Relaxed structures from a DFT study of interstitial W in LiNbO3 (R3c)

They can include metastable forms and reference structures, such as a clean host or a free molecule. Learned potentials proposed many of the starting structures, and made any amorphous part.

A periodic cell (Li38Nb38O114W, charge +6), relaxed in r2SCAN:
191
Lattice="7.7065 10.3818 4.6279 12.8441 -1.4831 -4.6279 -5.1376 11.8649 -4.6279" pbc="T T T"
O 8.388 9.016 -7.742
O 6.126 10.58 -7.674
O 8.537 11.919 -7.673
Li 5.099 8.886 -6.964
Li 10.32 8.927 -6.971
W 7.715 13.372 -6.892
Nb 10.158 5.998 -6.34
Nb 7.733 10.187 -6.313
Nb 2.569 10.367 -6.254
Li 5.115 11.799 -6.339
Nb 10.447 14.95 -6.295
O 7.028 11.995 -5.519
O 9.175 13.48 -5.511
O 6.859 14.566 -5.513
O 12.148 3.027 -5.381
O 9.295 4.59 -5.375
O 6.825 5.759 -5.363
O 11.913 5.835 -5.366
O 4.465 7.503 -5.367
O 9.56 7.511 -5.391
O 11.818 9.054 -5.373
O -0.871 10.221 -5.362
O 4.307 10.284 -5.387
O 9.362 10.251 -5.379
O 1.94 11.949 -5.395
O 12.183 11.967 -5.386
O 4.27 13.393 -5.391
O 9.572 16.336 -5.372
O 11.848 17.869 -5.394
O 1.611 9.041 -5.335
O 6.727 8.998 -5.344
O 11.983 14.691 -5.333
Li 10.261 2.986 -4.756
Li 10.304 11.872 -4.657
Li 7.689 16.333 -4.651
Li 2.561 7.397 -4.62
Li 7.695 7.423 -4.572
Li 12.838 7.527 -4.636
Li 0.098 11.814 -4.642
Li 12.863 16.31 -4.567
Li 5.092 11.874 -4.234
Nb 12.711 4.64 -4.11
Nb -2.341 13.375 -4.095
Nb 7.717 4.527 -4.019
Nb 15.347 17.776 -4.032
Nb 0.001 8.912 -3.914
Nb 5.101 8.906 -3.899
Nb 10.28 8.918 -3.927
Nb 2.569 13.34 -3.937
Nb 12.864 13.324 -3.893
Nb 10.261 17.801 -3.928
Nb 7.708 13.353 -3.824
O 5.84 1.558 -3.065
O 13.686 2.925 -3.069
O 3.588 3.099 -3.053
O 8.734 3.062 -3.09
O 6.056 4.297 -3.062
O 8.405 5.98 -3.052
O 11.267 7.548 -3.065
O -1.688 8.744 -3.053
O 10.958 10.446 -3.057
O 0.671 10.47 -3.051
O 8.693 11.966 -3.069
O 0.908 13.17 -3.07
O 11.157 13.164 -3.08
O 3.248 14.903 -3.058
O 8.414 14.889 -3.063
O 0.976 16.429 -3.059
O 6.153 16.426 -3.077
O 16.38 16.458 -3.063
O 8.604 17.622 -3.054
O 13.746 17.644 -3.057
O 10.961 19.343 -3.067
O 8.755 -0.146 -3.021
O 11.183 1.47 -3.034
O 11.176 4.23 -3.043
O 13.511 5.947 -3.034
O 3.227 6.002 -3.049
O 0.977 7.546 -3.033
O 6.124 7.563 -3.046
O 3.445 8.735 -3.03
O 8.593 8.708 -3.048
O 13.722 8.694 -3.039
O 16.1 10.422 -3.039
O 5.805 10.464 -3.041
O -1.602 12.021 -3.035
O 3.565 12.013 -3.024
O 13.849 11.972 -3.024
O 6.025 13.179 -3.033
O 16.317 13.163 -3.046
O -1.91 14.903 -3.047
O 13.522 14.893 -3.04
O 11.288 16.446 -3.046
O 3.472 17.618 -3.047
Li 7.707 1.423 -2.397
Li -0.01 5.924 -2.434
Li 5.115 5.986 -2.372
Li 15.385 14.8 -2.367
Li 10.289 5.992 -2.294
Li 15.365 5.959 -2.344
Li 2.553 10.397 -2.309
Li 7.691 10.374 -2.315
Li 12.846 10.364 -2.311
Li 0.044 14.795 -2.288
Li 10.291 14.83 -2.309
Li 5.144 14.852 -2.316
Li 7.721 19.303 -2.304
Nb 0.023 2.995 -1.656
Nb 5.257 3.023 -1.719
Nb 10.092 3.063 -1.674
Nb 2.542 7.418 -1.6
Nb 12.823 7.412 -1.607
Nb 7.727 7.452 -1.616
Nb 0.011 11.878 -1.601
Nb 10.292 11.859 -1.606
Nb 15.412 11.857 -1.619
Nb 2.599 16.285 -1.625
Nb 7.708 16.339 -1.597
Nb 12.809 16.328 -1.622
Nb 5.155 20.791 -1.593
Nb 5.129 11.858 -1.536
O 1.686 2.8 -0.753
O 6.878 2.806 -0.776
O 4.455 4.484 -0.756
O 11.805 6.044 -0.759
O 17.193 8.852 -0.803
O 19.578 10.477 -0.781
O 1.654 20.6 -0.753
O 1.889 0.095 -0.697
O 4.232 1.607 -0.738
O 9.546 4.503 -0.695
O 1.547 6.033 -0.701
O 6.699 6.044 -0.749
O 4.221 7.222 -0.742
O 9.374 7.226 -0.722
O 14.508 7.188 -0.749
O 12.171 8.947 -0.707
O 1.865 8.953 -0.725
O 7.028 8.954 -0.729
O 4.133 10.494 -0.711
O 9.286 10.507 -0.741
O 14.447 10.5 -0.726
O 1.665 11.686 -0.711
O 6.818 11.693 -0.717
O 11.97 11.674 -0.74
O 17.132 11.698 -0.727
O 4.454 13.418 -0.719
O 9.611 13.406 -0.749
O 14.753 13.397 -0.733
O 1.577 14.972 -0.726
O 6.716 14.975 -0.742
O 11.866 14.965 -0.727
O 9.388 16.132 -0.746
O 4.248 16.153 -0.732
O 1.887 17.876 -0.747
O 7.042 17.882 -0.732
O 4.153 19.431 -0.732
Li 2.578 4.462 -0.118
Li 5.127 8.9 -0.069
Li 12.848 13.337 -0.054
Li 15.299 8.83 -0.024
Li 10.267 8.913 0.007
Li 2.585 13.353 -0.003
Li 7.713 13.36 -0.021
Li 5.163 17.817 -0.048
Li 7.707 4.476 0.058
Nb 17.901 10.158 0.336
Nb 5.181 5.861 0.587
Nb 10.305 5.971 0.744
Nb 2.553 10.374 0.715
Nb 7.727 10.381 0.712
Nb 12.839 10.387 0.694
Nb 10.286 14.833 0.695
Nb 5.145 14.851 0.707
O 3.419 5.737 1.535
O 5.84 7.43 1.543
O 10.984 7.491 1.608
O 3.561 8.984 1.555
O 8.734 9.031 1.586
O 13.895 9.052 1.572
O 6.037 10.176 1.569
O 11.19 10.225 1.602
O 8.397 11.93 1.57
O 6.146 13.481 1.558
O 8.598 14.648 1.565
O 5.813 16.403 1.581
Li 5.175 11.867 2.021
Li 10.271 11.896 2.206
Li 7.779 7.407 2.252
Nb 5.157 8.724 2.872
Li 7.73 10.361 4.503

A periodic cell (Li38Nb38O114W, charge +1, atomic moments summing to 0.9 μB), relaxed in r2SCAN:
191
Lattice="7.7065 10.3818 4.6279 12.8441 -1.4831 -4.6279 -5.1376 11.8649 -4.6279" pbc="T T T"
O 8.398 8.958 -7.697
O 6.14 10.495 -7.701
O 8.61 11.697 -7.684
Li 5.165 8.893 -6.965
Li 10.274 8.904 -6.943
Li 7.712 13.367 -6.943
Nb 7.722 10.412 -6.272
Nb 10.305 5.921 -6.247
Nb 2.583 10.408 -6.233
Nb 10.255 14.822 -6.234
O 12.173 3.006 -5.403
O 9.313 4.576 -5.363
O 6.844 5.759 -5.377
O 12.012 5.754 -5.399
O 4.482 7.477 -5.391
O 9.628 7.468 -5.374
O 1.579 9.026 -5.377
O 6.731 9.018 -5.384
O 11.85 9.061 -5.388
O -0.89 10.217 -5.386
O 4.266 10.239 -5.375
O 9.384 10.209 -5.379
O 1.884 11.938 -5.372
O 7.029 11.924 -5.371
O 12.159 11.938 -5.388
O 4.134 13.522 -5.392
O 9.299 13.467 -5.354
O 6.833 14.635 -5.359
O 11.963 14.669 -5.404
O 9.608 16.378 -5.325
O 11.842 17.937 -5.324
Li 2.584 7.402 -4.941
Li 7.749 7.404 -4.662
Li 12.759 7.474 -4.669
Li 5.132 11.93 -4.679
Li 10.319 2.988 -4.625
Li 0.028 11.912 -4.649
Li 10.276 11.871 -4.62
Li 7.714 16.311 -4.625
Li 12.849 16.326 -4.636
Nb 13.001 4.43 -4.07
Nb 5.222 8.93 -3.982
Nb 10.3 8.909 -3.954
Nb -0.063 8.967 -3.996
Nb 2.644 13.378 -3.982
Nb 10.282 0.003 -3.942
Nb 7.716 4.446 -3.936
Nb -2.558 13.352 -3.946
Nb 7.694 13.353 -3.916
Nb 12.845 13.364 -3.942
Nb 15.423 17.786 -3.921
Nb 10.278 17.799 -3.836
O 3.318 5.979 -3.186
O 8.599 -0.19 -3.074
O 10.97 1.515 -3.057
O 5.836 1.554 -3.058
O 3.559 3.076 -3.062
O 8.713 3.094 -3.069
O 6.036 4.277 -3.063
O 8.402 6.002 -3.067
O 0.879 7.484 -3.117
O 6.119 7.544 -3.056
O 11.297 7.553 -3.068
O -1.693 8.74 -3.07
O 8.606 8.725 -3.075
O 3.483 8.825 -3.112
O 0.696 10.414 -3.052
O 5.858 10.45 -3.054
O 10.966 10.45 -3.063
O -1.564 11.983 -3.074
O 3.588 11.996 -3.065
O 8.706 11.986 -3.06
O 13.844 12.002 -3.069
O 0.925 13.15 -3.078
O 11.175 13.174 -3.067
O 16.303 13.168 -3.064
O -1.874 14.91 -3.088
O 3.257 14.913 -3.051
O 8.382 14.898 -3.057
O 13.542 14.902 -3.073
O 0.98 16.446 -3.063
O 6.125 16.435 -3.061
O 3.452 17.634 -3.054
O 13.742 17.615 -3.064
O 13.872 3.072 -3.042
O 11.224 4.265 -3.009
O 13.647 6.124 -3.004
O 13.734 8.789 -3.018
O 16.102 10.423 -3.048
O 6.029 13.176 -3.039
O 11.264 16.416 -3.017
O 16.419 16.432 -3.045
O 8.588 17.634 -3.014
O 10.988 19.332 -3.003
Li -0.043 5.863 -2.387
Li 5.149 5.914 -2.372
Li 10.331 5.921 -2.36
Li 0.019 14.835 -2.358
Li 7.77 1.495 -2.32
Li 7.721 10.397 -2.323
Li 12.845 10.418 -2.289
Li 2.58 10.455 -2.346
Li 5.131 14.84 -2.322
Li 10.262 14.817 -2.333
Li 15.423 14.831 -2.323
Li 7.703 19.299 -2.342
Nb 2.531 7.443 -2.055
Li 15.396 5.988 -1.792
Nb 10.357 3.071 -1.691
Nb 7.753 7.435 -1.656
Nb 0.005 11.915 -1.664
Nb -0.011 2.94 -1.636
Nb 5.159 2.956 -1.635
Nb 12.837 7.431 -1.581
Nb 17.99 7.405 -1.624
Nb 10.284 11.848 -1.632
Nb 5.125 11.855 -1.62
Nb 15.42 11.867 -1.62
Nb 2.571 16.322 -1.616
Nb 7.679 16.31 -1.609
Nb 12.87 16.298 -1.61
Nb 5.105 20.764 -1.646
O 1.739 5.834 -0.859
O 1.676 2.739 -0.77
O 4.47 4.505 -0.755
O 6.723 6.066 -0.751
O 17.279 8.943 -0.783
O 7.034 8.956 -0.764
O 19.551 10.471 -0.765
O 9.588 13.411 -0.769
O 11.872 14.928 -0.76
O 1.577 14.956 -0.753
O 9.369 16.124 -0.764
O 6.991 17.857 -0.755
O 1.887 0.045 -0.735
O 4.15 1.609 -0.745
O 6.812 2.814 -0.733
O 9.589 4.537 -0.733
O 11.852 6.061 -0.738
O 4.188 7.251 -0.747
O 9.395 7.262 -0.744
O 1.809 8.961 -0.731
O 12.157 8.996 -0.733
O 4.132 10.488 -0.745
O 9.279 10.504 -0.742
O 14.418 10.523 -0.737
O 1.684 11.697 -0.747
O 6.806 11.68 -0.74
O 11.95 11.703 -0.744
O 17.098 11.689 -0.747
O 4.446 13.397 -0.737
O 14.745 13.42 -0.75
O 6.701 14.935 -0.741
O 4.246 16.136 -0.744
O 1.893 17.868 -0.744
O 4.145 19.402 -0.746
O 1.661 20.581 -0.747
O 14.499 7.259 -0.647
Li 2.627 4.296 -0.074
Li 5.163 8.917 -0.069
Li 7.728 4.45 -0.015
Li 10.286 8.909 0
Li 15.413 8.92 0.01
Li 7.691 13.335 -0.021
Li 12.866 13.345 -0.017
Li 2.565 13.378 -0.016
Li 5.124 17.783 -0.01
Li 2.563 22.234 -0.006
W 2.43 7.323 0.405
Nb 5.21 5.94 0.615
Nb 10.266 14.772 0.648
Nb 10.264 5.927 0.696
Nb 2.501 10.428 0.664
Nb 7.683 10.377 0.677
Nb 12.844 10.384 0.705
Nb 5.132 14.817 0.691
O 3.387 5.875 1.537
O 3.442 8.855 1.526
O 5.985 10.173 1.533
O 8.601 14.629 1.539
O 5.819 7.468 1.563
O 10.956 7.482 1.563
O 8.685 9.019 1.575
O 13.842 9.031 1.578
O 11.164 10.216 1.576
O 8.382 11.906 1.554
O 6.127 13.454 1.562
O 5.812 16.368 1.562
Li 7.698 7.406 2.318
Li 5.127 11.846 2.305
Li 10.269 11.863 2.307

A periodic cell (Li38Nb38O114W, charge +3, atomic moments summing to 0.9 μB), relaxed in r2SCAN:
191
Lattice="7.7065 10.3818 4.6279 12.8441 -1.4831 -4.6279 -5.1376 11.8649 -4.6279" pbc="T T T"
Li 7.714 10.371 -9.238
O 8.394 8.955 -7.684
O 6.141 10.501 -7.684
O 8.614 11.697 -7.67
Li 5.149 8.897 -6.965
Li 10.259 8.885 -6.946
Li 7.693 13.344 -6.925
Nb 7.733 10.406 -6.261
Nb 10.286 5.914 -6.235
Nb 2.581 10.407 -6.23
Nb 10.263 14.805 -6.222
O 12.15 2.999 -5.356
O 9.296 4.56 -5.352
O 6.836 5.746 -5.353
O 11.971 5.743 -5.355
O 4.476 7.47 -5.374
O 9.611 7.466 -5.358
O 1.571 9.036 -5.383
O 6.739 9.013 -5.372
O 11.846 9.029 -5.369
O -0.895 10.214 -5.369
O 4.268 10.221 -5.383
O 9.393 10.197 -5.363
O 1.887 11.938 -5.355
O 7.037 11.919 -5.363
O 12.158 11.923 -5.368
O 4.145 13.464 -5.353
O 6.828 14.631 -5.369
O 11.961 14.662 -5.392
O 9.301 13.469 -5.348
O 9.614 16.366 -5.335
O 11.846 17.931 -5.335
Li 2.566 7.411 -4.99
Li 7.737 7.393 -4.654
Li 12.763 7.438 -4.656
Li 0.01 11.888 -4.652
Li 10.244 2.935 -4.62
Li 5.14 11.875 -4.626
Li 10.274 11.862 -4.603
Li 7.718 16.305 -4.635
Li 12.85 16.32 -4.631
Nb 12.792 4.353 -3.977
Nb 5.239 8.928 -3.987
Nb -0.056 8.95 -3.979
Nb 10.269 -0.01 -3.927
Nb 7.722 4.444 -3.916
Nb 10.296 8.888 -3.944
Nb 7.691 13.347 -3.903
Nb -2.564 13.366 -3.945
Nb 2.576 13.356 -3.921
Nb 12.854 13.357 -3.921
Nb 15.424 17.776 -3.904
Nb 10.281 17.793 -3.839
O 8.595 -0.183 -3.061
O 10.957 1.529 -3.056
O 3.569 3.065 -3.053
O 3.342 5.932 -3.123
O 13.659 6.001 -3.097
O 0.935 7.496 -3.136
O 11.302 7.524 -3.072
O -1.687 8.718 -3.053
O 8.604 8.72 -3.054
O 3.481 8.839 -3.113
O 5.848 10.453 -3.055
O -1.573 11.988 -3.05
O 8.706 11.983 -3.053
O 13.853 11.986 -3.061
O 11.176 13.158 -3.054
O -1.884 14.932 -3.081
O 13.54 14.889 -3.054
O 6.134 16.423 -3.052
O 3.467 17.607 -3.059
O 5.831 1.544 -3.037
O 8.711 3.081 -3.044
O 13.851 3.087 -3.046
O 6.044 4.263 -3.039
O 11.173 4.268 -3.03
O 8.403 5.995 -3.049
O 6.123 7.541 -3.042
O 13.748 8.742 -3.031
O 0.686 10.425 -3.042
O 10.966 10.426 -3.043
O 16.122 10.427 -3.026
O 3.57 11.993 -3.045
O 0.895 13.164 -3.043
O 6.024 13.169 -3.032
O 16.305 13.159 -3.043
O 3.26 14.893 -3.043
O 8.385 14.886 -3.049
O 0.995 16.411 -3.036
O 11.271 16.418 -3.018
O 16.414 16.42 -3.036
O 8.597 17.622 -3.014
O 13.745 17.605 -3.048
O 10.979 19.334 -3.014
Li -0.023 5.907 -2.358
Li 5.198 5.904 -2.369
Li 2.569 10.447 -2.363
Li 7.716 1.484 -2.309
Li 10.294 5.922 -2.304
Li 7.716 10.403 -2.31
Li 12.852 10.404 -2.289
Li 0.003 14.832 -2.302
Li 5.138 14.825 -2.303
Li 10.283 14.821 -2.335
Li 15.423 14.824 -2.304
Li 7.709 19.28 -2.331
Nb 2.608 7.426 -2.088
Li 15.404 5.952 -1.803
Nb 7.769 7.451 -1.653
Nb -0.051 11.888 -1.653
Nb -0.007 2.918 -1.636
Nb 10.28 2.95 -1.602
Nb 5.155 2.966 -1.612
Nb 12.839 7.437 -1.595
Nb 18.014 7.399 -1.605
Nb 10.289 11.831 -1.627
Nb 5.125 11.862 -1.607
Nb 15.408 11.883 -1.59
Nb 2.595 16.311 -1.595
Nb 7.685 16.299 -1.6
Nb 12.868 16.294 -1.597
Nb 5.115 20.766 -1.628
O 1.589 6.043 -0.762
O 11.863 6.047 -0.754
O 17.289 8.941 -0.77
O 11.863 14.925 -0.753
O 7.004 17.852 -0.752
O 1.893 0.062 -0.729
O 4.148 1.613 -0.727
O 1.672 2.77 -0.742
O 6.821 2.797 -0.725
O 4.457 4.518 -0.732
O 9.615 4.506 -0.738
O 6.75 6.037 -0.748
O 9.398 7.245 -0.737
O 14.507 7.229 -0.691
O 4.264 7.27 -0.72
O 1.811 8.888 -0.703
O 7.038 8.949 -0.743
O 12.16 8.956 -0.726
O 4.118 10.483 -0.741
O 9.275 10.498 -0.731
O 14.412 10.509 -0.738
O 19.561 10.478 -0.742
O 1.674 11.683 -0.741
O 6.802 11.669 -0.727
O 11.95 11.681 -0.735
O 17.089 11.674 -0.737
O 4.446 13.394 -0.721
O 9.582 13.388 -0.741
O 14.73 13.412 -0.721
O 6.706 14.933 -0.725
O 1.576 14.959 -0.738
O 4.259 16.131 -0.719
O 9.376 16.114 -0.75
O 1.903 17.861 -0.74
O 4.142 19.407 -0.736
O 1.666 20.588 -0.723
Li 5.186 8.943 -0.06
Li 2.596 4.352 -0.047
Li 7.778 4.416 -0.002
Li 10.284 8.905 0.023
Li 15.411 8.899 -0.009
Li 7.682 13.327 -0.016
Li 12.855 13.342 0.006
Li 2.565 13.403 -0.002
Li 5.137 17.792 0.006
W 2.544 7.366 0.384
Nb 5.31 5.909 0.62
Nb 2.509 10.514 0.647
Nb 10.256 14.736 0.645
Nb 10.291 5.92 0.707
Nb 7.69 10.37 0.692
Nb 12.855 10.386 0.72
Nb 5.137 14.822 0.712
O 3.414 5.924 1.491
O 3.427 8.851 1.477
O 5.988 10.164 1.542
O 5.833 7.45 1.591
O 10.956 7.472 1.577
O 8.687 9.019 1.588
O 13.846 9.025 1.58
O 11.168 10.2 1.577
O 8.382 11.912 1.578
O 6.137 13.456 1.584
O 8.615 14.652 1.59
O 5.823 16.361 1.591
Li 7.73 7.395 2.336
Li 5.145 11.848 2.33
Li 10.285 11.849 2.312

A periodic cell (Li38Nb38O114W, charge +5, atomic moments summing to 0.9 μB), relaxed in r2SCAN:
191
Lattice="7.7065 10.3818 4.6279 12.8441 -1.4831 -4.6279 -5.1376 11.8649 -4.6279" pbc="T T T"
O 8.443 8.967 -7.654
O 6.085 10.397 -7.684
O 8.567 11.669 -7.677
Li 10.308 8.905 -6.898
Li 7.657 13.321 -6.94
Li 5.126 8.924 -6.545
Nb 2.58 10.333 -6.265
Nb 10.11 14.829 -6.344
Nb 10.237 5.923 -6.249
Nb 7.684 10.399 -6.222
O 12.139 3.013 -5.358
O 9.269 4.559 -5.373
O 6.827 5.76 -5.386
O 11.933 5.754 -5.362
O 9.597 7.471 -5.367
O 1.571 9.012 -5.374
O 11.845 9.03 -5.372
O -0.915 10.188 -5.369
O 1.871 11.886 -5.373
O 7.009 11.92 -5.355
O 12.144 11.951 -5.406
O 4.135 13.442 -5.377
O 9.287 13.456 -5.354
O 6.814 14.627 -5.369
O 11.968 14.803 -5.392
O 4.452 7.465 -5.345
O 6.696 9.017 -5.346
O 4.23 10.179 -5.336
O 9.359 10.188 -5.346
O 9.594 16.368 -5.34
O 11.958 17.83 -5.344
Li 12.846 7.424 -4.657
Li 10.225 11.839 -4.655
Li -0.048 11.853 -4.651
Li 10.26 2.956 -4.62
Li 2.554 7.405 -4.617
Li 7.711 7.419 -4.614
Li 5.136 11.855 -4.62
Li 7.658 16.264 -4.614
W 12.866 16.299 -4.558
Nb 12.779 4.494 -3.975
Nb 2.534 13.226 -4.003
Nb 12.818 13.158 -4.001
Nb 10.123 17.909 -4.013
Nb 15.588 17.888 -3.988
Li 12.869 19.311 -4.012
Nb 10.279 -0.005 -3.922
Nb 7.713 4.427 -3.915
Nb -0.023 8.858 -3.931
Nb 10.249 8.913 -3.928
Nb -2.589 13.349 -3.917
Nb 7.7 13.348 -3.909
Nb 5.141 8.9 -3.847
O 13.474 14.923 -3.171
O 11.37 16.444 -3.203
O 13.695 17.639 -3.184
O 8.594 -0.213 -3.07
O 3.564 3.084 -3.062
O 8.708 3.066 -3.058
O 13.806 3.082 -3.055
O 6.029 4.249 -3.06
O 3.24 5.981 -3.056
O 8.382 5.978 -3.055
O -1.696 8.717 -3.063
O 13.738 8.703 -3.051
O 0.671 10.442 -3.055
O 10.964 10.44 -3.066
O 3.56 11.97 -3.053
O 8.707 11.985 -3.056
O 16.273 13.142 -3.053
O 0.896 13.166 -3.062
O 11.165 13.189 -3.063
O 3.291 14.831 -3.063
O 8.382 14.91 -3.055
O 0.992 16.414 -3.061
O 16.362 16.434 -3.057
O 11.074 19.289 -3.054
O 5.817 1.509 -3.039
O 10.956 1.501 -3.031
O 11.153 4.253 -3.044
O 13.521 5.972 -3.048
O 0.976 7.53 -3.046
O 6.127 7.516 -3.032
O 11.27 7.522 -3.045
O 3.451 8.708 -3.036
O 8.601 8.709 -3.044
O 5.83 10.439 -3.02
O 16.086 10.425 -3.041
O 13.806 11.94 -3.033
O -1.587 11.993 -3.047
O 6.031 13.157 -3.045
O -1.897 14.889 -3.025
O 6.14 16.432 -3.037
O 3.441 17.608 -3.005
O 8.6 17.652 -3.011
Li 7.72 1.475 -2.35
Li 15.393 5.926 -2.404
Li 7.709 10.378 -2.351
Li -0.017 14.807 -2.404
Li -0.018 5.921 -2.332
Li 5.13 5.912 -2.323
Li 10.237 5.912 -2.311
Li 2.576 10.349 -2.317
Li 12.832 10.328 -2.278
Li 5.21 14.785 -2.322
Li 15.403 14.808 -2.335
Li 10.259 14.852 -2.337
Li 7.665 19.287 -2.272
Nb 2.661 16.107 -1.774
Nb 12.759 7.394 -1.661
Nb 0.015 11.798 -1.67
Nb 5.17 20.821 -1.664
Nb 5.133 2.946 -1.617
Nb -0.009 2.964 -1.6
Nb 10.267 2.956 -1.595
Nb 2.554 7.396 -1.604
Nb 7.709 7.392 -1.598
Nb 5.14 11.871 -1.593
Nb 10.304 11.904 -1.638
Nb 15.424 11.865 -1.6
Nb 7.699 16.281 -1.59
Nb 12.845 16.306 -1.528
O 14.553 7.231 -0.768
O 9.306 10.491 -0.755
O 14.717 13.404 -0.756
O 11.858 14.936 -0.752
O 9.4 16.126 -0.757
O 4.093 19.377 -0.787
O 1.868 0.043 -0.73
O 4.117 1.602 -0.736
O 1.661 2.78 -0.721
O 6.807 2.765 -0.74
O 4.448 4.497 -0.743
O 9.585 4.485 -0.71
O 1.555 6.04 -0.735
O 6.713 6.032 -0.746
O 11.862 6.036 -0.715
O 4.239 7.217 -0.749
O 9.392 7.205 -0.733
O 17.335 8.829 -0.702
O 12.171 8.931 -0.739
O 1.881 8.953 -0.744
O 7.034 8.952 -0.744
O 4.141 10.507 -0.734
O 14.404 10.499 -0.735
O 19.535 10.489 -0.743
O 17.086 11.64 -0.725
O 1.663 11.688 -0.729
O 6.825 11.702 -0.743
O 11.946 11.665 -0.736
O 4.453 13.425 -0.74
O 9.593 13.404 -0.742
O 6.7 14.948 -0.716
O 1.559 14.954 -0.734
O 4.218 16.15 -0.724
O 1.695 17.778 -0.703
O 7.03 17.852 -0.73
O 1.605 20.549 -0.727
Li 5.139 8.874 -0.237
Li 2.559 4.448 -0.063
Li 7.678 4.434 -0.098
Li 15.433 8.951 -0.07
Li 10.298 8.854 -0.03
Li 2.613 13.325 0.003
Li 12.842 13.331 0.018
Li 7.696 13.355 0.012
Li 5.158 17.766 -0.03
Nb 7.834 10.41 0.606
Nb 5.115 5.888 0.673
Nb 10.261 5.918 0.719
Nb 2.542 10.392 0.684
Nb 12.877 10.361 0.692
Nb 5.122 14.825 0.719
Nb 10.252 14.823 0.719
O 5.853 7.451 1.541
O 6.042 10.279 1.521
O 3.456 5.759 1.572
O 10.937 7.458 1.583
O 3.547 8.984 1.564
O 8.684 9.022 1.568
O 13.851 8.976 1.554
O 11.161 10.185 1.576
O 8.396 11.925 1.574
O 6.121 13.478 1.59
O 8.584 14.646 1.584
O 5.796 16.38 1.571
Li 7.739 7.418 2.215
Li 5.142 11.936 2.3
Li 10.286 11.892 2.319
Nb 5.227 9.018 2.697
Li 7.697 10.423 4.579
